Cd4Al3 (Immm)

This crystal was derived from Ag4Al3 (Immm) by replacing Ag by Cd.

Method
Structure relaxed by PBEsol in our DFT code. Relaxed separately: the hybrid HSE06 (our DFT code) and r2SCAN (our DFT code).

Computing times, on virtual CPUs of a shared AMD EPYC server
Method | k-points | One run
PBEsol (our DFT code) | 11×11×11 | 96 s on 1 CPU
r2SCAN (our DFT code) | 11×11×11 | 93 s on 1 CPU
HSE06 (our DFT code) | 9×9×9 | 52 s on 12 CPUs
One run is the wall time to compute the 7-atom cell from scratch, at fixed geometry with those k-points, plus any analysis of its bands, orbitals and charges, which differs between methods.

PBEsol: This metal's shear constants change too much with the k-mesh or smearing to give. HSE06 tends to make a metal's bands too wide and its moments too large, so a GGA is often nearer to measurement. The density of states is a broadened average over interpolated bands, and can be 20% or more from the value at the Fermi level itself.

Properties
Property | PBEsol | HSE06 | r2SCAN
Formation energy (eV/atom) | 0.103 | 0.112 | 0.145
Volume per atom (Å³) | 19.33 | 20.30 | 19.74
Bulk modulus (GPa) | 65 | n/a | n/a
Density of states at E_F (states/eV per atom) | 0.36 | 0.28 | 0.35
Highest phonon at Γ (cm⁻¹) | 247 | n/a | 251

It has no band gap in PBEsol. It has none in HSE06 either. SOGGA11 in the program VASP has no result, as its relaxation didn't settle in 14 steps. The machine-learned potential SevenNet-l3i5 has no result, as it relaxes the crystal to another structure.

Stability
At 0 K, PBEsol finds no imaginary vibration at the zone centre. In PBEsol it is unstable against its elements.

Structure
The crystal is orthorhombic (Immm). Its primitive cell in fractional coordinates:
a, b, c = 2.885, 4.25, 11.331 Å; α, β, γ = 100.81°, 97.31°, 90°
Al 0 0 0
Al 0.7197 0.7197 0.4395
Al 0.2803 0.2803 0.5605
Cd 0.8548 0.8548 0.7096
Cd 0.1452 0.1452 0.2904
Cd 0.5704 0.5704 0.1407
Cd 0.4296 0.4296 0.8593